Relaxed structures: LaCrO3

In LaCrO3, every La atom was replaced by Y or Lu. Each began in the structure of LaCrO3, and the atoms and the lattice relaxed within its symmetry.

YCrO3 (R-3c), spin-polarized, unstable to distortion according to a learned potential, relaxed in PBE (VASP):
{"group": "R-3c", "cell": {"a": 5.47, "c": 12.826}, "sites": [["Cr", "6b", 0, 0, 0], ["O", "18e", 0, 0.4061, 0.25], ["Y", "6a", 0, 0, 0.25]]}

LuCrO3 (R-3), held on the lattice of LaCrO3, spin-polarized, relaxed in PBE (VASP):
{"group": "R-3", "cell": {"a": 5.557, "c": 13.309}, "sites": [["Cr", "3a", 0, 0, 0], ["Cr", "3b", 0, 0, 0.5], ["Lu", "6c", 0, 0, 0.2499], ["O", "18f", 0, 0.6075, 0.75]]}
